Computed properties of Mg3CdZn2Se6 (Cm)

Mg3CdZn2Se6 was built from Mg3HgZn2S6 (Cm; itself made from ZnS by substitution) by rearranging the Mg and Hg atoms into a pattern of space group Cm, then replacing Hg by Cd, then replacing S by Se.

Method
The geometry is from HSE06 (VASP, 450 eV cutoff) under symmetry constraints. Values from r2SCAN (VASP) and the machine-learned potential PET-MAD-S 1.6 follow a separate relaxation.

Computing times, on virtual CPUs of a shared Intel Xeon server
Method | k-points | One run
HSE06 (VASP) | 4×4×2 | 8.4 min on 16 CPUs
r2SCAN (VASP) | 7×7×3 | 3.7 min on 6 CPUs
r2SCAN+rVV10 (VASP) | 7×7×3 | 18 min on 2 CPUs
PET-MAD-S 1.6 | n/a | under 1 s on 1 CPU
One run is the wall time to compute the 12-atom cell from scratch, at fixed geometry with those k-points, plus any analysis of its bands, orbitals and charges, which differs between methods. Semilocal runs correct the energies, forces and stresses of HSE06 (VASP) for a coarse k-mesh, and a single run's time leaves them out.

The HSE06 k-mesh is coarse, which can put its gap about 0.05 eV off.

Structure
data_Mg3CdZn2Se6
_symmetry_space_group_name_H-M 'Cm'
_symmetry_Int_Tables_number 8
_cell_length_a 15.405
_cell_length_b 4.166
_cell_length_c 9.942
_cell_angle_alpha 90
_cell_angle_beta 105.27
_cell_angle_gamma 90
loop_
_atom_site_label
_atom_site_fract_x
_atom_site_fract_y
_atom_site_fract_z
Mg1 0.8928 0 0.7822
Cd1 0.2199 0 0.4447
Mg2 0.9476 0 0.3884
Se1 0.019 0 0.6548
Se2 0.7347 0 0.6122
Se3 0.3505 0 0.3168
Se4 0.0663 0 0.2478
Se5 0.6752 0 0.9823
Se6 0.4052 0 0.9352
Zn1 0.6098 0 0.7264
Zn2 0.5543 0 0.1056
Mg3 0.2748 0 0.0536

Properties
Band gap (eV): HSE06 gives 2.72, r2SCAN gives 2.28
Formation energy (eV/atom): HSE06 gives −1.115, r2SCAN gives −1.131, PET-MAD-S 1.6 gives −1.142
Volume per atom (Å³): HSE06 gives 25.65, r2SCAN gives 25.45, PET-MAD-S 1.6 gives 25.51
Bulk modulus (GPa): PET-MAD-S 1.6 gives 52

In HSE06 the gap is direct; the valence edge is mainly Se p; the conduction edge is mainly Se s and Zn s. Local-orbital PBEsol in the program GPAW disagrees on the band gap, giving 1.53 eV.

Stability
At 0 K, PET-MAD-S 1.6 finds no imaginary vibration in a supercell of 24 atoms.